Crystal record: W3Co2Cu3 (P-62m)

W3Co2Cu3 was derived from Ti3Co2Cu3 (P-62m) by replacing Ti by W.

How was it computed?
Structure relaxed by r2SCAN in the program VASP. Relaxed separately: PBEsol (GPAW) and the machine-learned potential MACE-MPA-0.

Computing times, on virtual CPUs of a shared Intel Xeon server
Method | k-points | One run
r2SCAN (VASP) | 7×7×14 | not given
r2SCAN (GPAW) | 7×7×14 | 2.7 min on 8 CPUs
PBEsol (GPAW) | 7×7×14 | 1.8 min on 4 CPUs
rSCAN (VASP) | 7×7×14 | not given
MS1 (VASP) | 7×7×14 | not given
MACE-MPA-0 | n/a | under 1 s on 1 CPU
One run is the wall time to compute the 8-atom cell from scratch, at fixed geometry with those k-points, plus any analysis of its bands, orbitals and charges, which differs between methods.

The properties listed below are for a state with no moment on Co. The density of states is a broadened average over interpolated bands, and can be 20% or more from the value at the Fermi level itself.

Where are the atoms?
{"space_group": "P-62m (No. 189)", "abc_angstrom": [6.826, 6.826, 2.633], "angles": [90, 90, 120], "sites": [["W", "3f", 0, 0.5937, 0], ["Co", "2d", 0.3333, 0.6667, 0.5], ["Cu", "3g", 0, 0.2278, 0.5]]}

What is known of its stability?
At 0 K, MACE-MPA-0 finds no imaginary vibration in a supercell of 32 atoms. In r2SCAN it is unstable against its elements.

What does the calculation predict?
Property | r2SCAN | PBEsol | MACE-MPA-0
Formation energy (eV/atom) | 0.387 | 0.280 | 0.252
Volume per atom (Å³) | 13.28 | 13.14 | 13.35
Bulk modulus (GPa) | n/a | n/a | 218
Density of states at E_F (states/eV per atom) | 0.91 | 0.96 | n/a

It has no band gap in r2SCAN, and the states at the Fermi level are mainly W d and Co d. The force field EAM has no result, as it relaxes the crystal to another structure.